Relaxed structures: SnGe12Si3

One point defect at a time was put into SnGe12Si3: Sn-on-Ge antisite (site 3 of 12); Ge vacancy (site 5 of 12). The perfect cell has 64 atoms. Its lattice was held, and the atoms relaxed.

A neutral Sn-on-Ge antisite (site 3 of 12) in SnGe12Si3 (P3m1), 64-atom cell, relaxed in r2SCAN:
{"group": "P3m1", "cell": {"a": 8.018, "c": 26.363}, "sites": [["Ge", "1a", 0, 0, 0.046], ["Ge", "1a", 0, 0, 0.1979], ["Ge", "1a", 0, 0, 0.2907], ["Ge", "1a", 0, 0, 0.4472], ["Ge", "1a", 0, 0, 0.8012], ["Ge", "1b", "1/3", "2/3", 0.1667], ["Ge", "1b", "1/3", "2/3", 0.5805], ["Ge", "1c", "2/3", "1/3", 0.3204], ["Ge", "1c", "2/3", "1/3", 0.4136], ["Ge", "1c", "2/3", "1/3", 0.8345], ["Ge", "1c", "2/3", "1/3", 0.9277], ["Ge", "3d", 0.0004, 0.5002, 0.1978], ["Ge", "3d", 0.0004, 0.5002, 0.0462], ["Ge", "3d", 0.0008, 0.5004, 0.2906], ["Ge", "3d", 0.1665, 0.333, 0.3218], ["Ge", "3d", 0.1666, 0.3332, 0.9263], ["Ge", "3d", 0.1666, 0.3333, 0.4157], ["Ge", "3d", 0.1667, 0.3334, 0.8323], ["Ge", "3d", 0.3333, 0.1667, 0.1668], ["Ge", "3d", 0.3334, 0.1667, 0.5879], ["Ge", "3d", 0.3343, 0.1671, 0.6813], ["Ge", "3d", 0.5013, 0.0026, 0.8021], ["Ge", "3d", 0.5014, 0.0027, 0.446], ["Si", "1a", 0, 0, 0.7103], ["Si", "1a", 0, 0, 0.955], ["Si", "1b", "1/3", "2/3", 0.0752], ["Si", "3d", 0.0006, 0.5003, 0.9553], ["Si", "3d", 0.3333, 0.1667, 0.0751], ["Si", "3d", 0.5063, 0.0125, 0.7115], ["Sn", "1a", 0, 0, 0.5474], ["Sn", "1b", "1/3", "2/3", 0.6789], ["Sn", "3d", 0.5029, 0.0058, 0.5456]]}

A neutral Sn-on-Ge antisite (site 3 of 12) in SnGe12Si3 (P3m1), 64-atom cell, relaxed in PBEsol:
{"group": "P3m1", "cell": {"a": 8.014, "c": 26.321}, "sites": [["Ge", "1a", 0, 0, 0.1668], ["Ge", "1a", 0, 0, 0.5808], ["Ge", "1b", "1/3", "2/3", 0.3201], ["Ge", "1b", "1/3", "2/3", 0.4135], ["Ge", "1b", "1/3", "2/3", 0.8347], ["Ge", "1b", "1/3", "2/3", 0.9281], ["Ge", "1c", "2/3", "1/3", 0.046], ["Ge", "1c", "2/3", "1/3", 0.1978], ["Ge", "1c", "2/3", "1/3", 0.2907], ["Ge", "1c", "2/3", "1/3", 0.4467], ["Ge", "1c", "2/3", "1/3", 0.8016], ["Ge", "3d", 0, 0.5, 0.1668], ["Ge", "3d", 0.0006, 0.5003, 0.6816], ["Ge", "3d", 0.1662, 0.3325, 0.2905], ["Ge", "3d", 0.1664, 0.3328, 0.0462], ["Ge", "3d", 0.1665, 0.3329, 0.1977], ["Ge", "3d", 0.168, 0.336, 0.4455], ["Ge", "3d", 0.168, 0.3361, 0.8025], ["Ge", "3d", 0.3333, 0.1666, 0.8324], ["Ge", "3d", 0.3335, 0.1667, 0.9265], ["Ge", "3d", 0.3335, 0.1667, 0.4156], ["Ge", "3d", 0.3336, 0.1668, 0.3215], ["Ge", "3d", 0.5, 0, 0.5881], ["Si", "1a", 0, 0, 0.0752], ["Si", "1c", "2/3", "1/3", 0.7106], ["Si", "1c", "2/3", "1/3", 0.9549], ["Si", "3d", 0, 0.5, 0.075], ["Si", "3d", 0.1663, 0.3326, 0.9552], ["Si", "3d", 0.173, 0.346, 0.7119], ["Sn", "1a", 0, 0, 0.6794], ["Sn", "1c", "2/3", "1/3", 0.5468], ["Sn", "3d", 0.1697, 0.3395, 0.545]]}

A neutral Ge vacancy (site 5 of 12) in SnGe12Si3 (P3m1), 64-atom cell, spin-polarized, relaxed in r2SCAN:
{"group": "P3m1", "cell": {"a": 8.018, "c": 26.363}, "sites": [["Ge", "1a", 0, 0, 0.3202], ["Ge", "1a", 0, 0, 0.4148], ["Ge", "1a", 0, 0, 0.9181], ["Ge", "1b", "1/3", "2/3", 0.0431], ["Ge", "1b", "1/3", "2/3", 0.1955], ["Ge", "1b", "1/3", "2/3", 0.2887], ["Ge", "1b", "1/3", "2/3", 0.4464], ["Ge", "1b", "1/3", "2/3", 0.8004], ["Ge", "1c", "2/3", "1/3", 0.1631], ["Ge", "1c", "2/3", "1/3", 0.5905], ["Ge", "1c", "2/3", "1/3", 0.6853], ["Ge", "3d", 0.0002, 0.5001, 0.3202], ["Ge", "3d", 0.0002, 0.5001, 0.4145], ["Ge", "3d", 0.0015, 0.5008, 0.9225], ["Ge", "3d", 0.1659, 0.3319, 0.5874], ["Ge", "3d", 0.1662, 0.3323, 0.681], ["Ge", "3d", 0.1664, 0.3327, 0.1642], ["Ge", "3d", 0.3031, 0.1516, 0.8046], ["Ge", "3d", 0.3303, 0.1651, 0.0417], ["Ge", "3d", 0.3337, 0.1669, 0.2889], ["Ge", "3d", 0.3339, 0.167, 0.4462], ["Ge", "3d", 0.334, 0.167, 0.1956], ["Ge", "3d", 0.5018, 0.0036, 0.8288], ["Si", "1b", "1/3", "2/3", 0.7094], ["Si", "1b", "1/3", "2/3", 0.9522], ["Si", "1c", "2/3", "1/3", 0.0702], ["Si", "3d", 0.1666, 0.3331, 0.072], ["Si", "3d", 0.3286, 0.1643, 0.7127], ["Si", "3d", 0.332, 0.166, 0.9497], ["Sn", "1b", "1/3", "2/3", 0.5468], ["Sn", "3d", 0.3368, 0.1684, 0.5466]]}

A neutral Ge vacancy (site 5 of 12) in SnGe12Si3 (P3m1), 64-atom cell, spin-polarized, relaxed in PBEsol:
{"group": "P3m1", "cell": {"a": 8.014, "c": 26.321}, "sites": [["Ge", "1a", 0, 0, 0.3203], ["Ge", "1a", 0, 0, 0.4153], ["Ge", "1a", 0, 0, 0.9139], ["Ge", "1b", "1/3", "2/3", 0.0427], ["Ge", "1b", "1/3", "2/3", 0.195], ["Ge", "1b", "1/3", "2/3", 0.2885], ["Ge", "1b", "1/3", "2/3", 0.4468], ["Ge", "1b", "1/3", "2/3", 0.8011], ["Ge", "1c", "2/3", "1/3", 0.1622], ["Ge", "1c", "2/3", "1/3", 0.5928], ["Ge", "1c", "2/3", "1/3", 0.6881], ["Ge", "3d", 0.0002, 0.5001, 0.3201], ["Ge", "3d", 0.0004, 0.5002, 0.4147], ["Ge", "3d", 0.0015, 0.5007, 0.922], ["Ge", "3d", 0.1656, 0.3311, 0.5878], ["Ge", "3d", 0.1662, 0.3323, 0.6816], ["Ge", "3d", 0.1663, 0.3326, 0.1637], ["Ge", "3d", 0.2905, 0.1452, 0.8064], ["Ge", "3d", 0.3295, 0.1648, 0.0408], ["Ge", "3d", 0.3337, 0.1669, 0.2887], ["Ge", "3d", 0.3343, 0.1672, 0.1951], ["Ge", "3d", 0.3345, 0.1672, 0.4466], ["Ge", "3d", 0.503, 0.006, 0.828], ["Si", "1b", "1/3", "2/3", 0.7099], ["Si", "1b", "1/3", "2/3", 0.9516], ["Si", "1c", "2/3", "1/3", 0.0689], ["Si", "3d", 0.1665, 0.3331, 0.0714], ["Si", "3d", 0.3266, 0.1633, 0.7141], ["Si", "3d", 0.3304, 0.1652, 0.9485], ["Sn", "1b", "1/3", "2/3", 0.5473], ["Sn", "3d", 0.3387, 0.1694, 0.547]]}
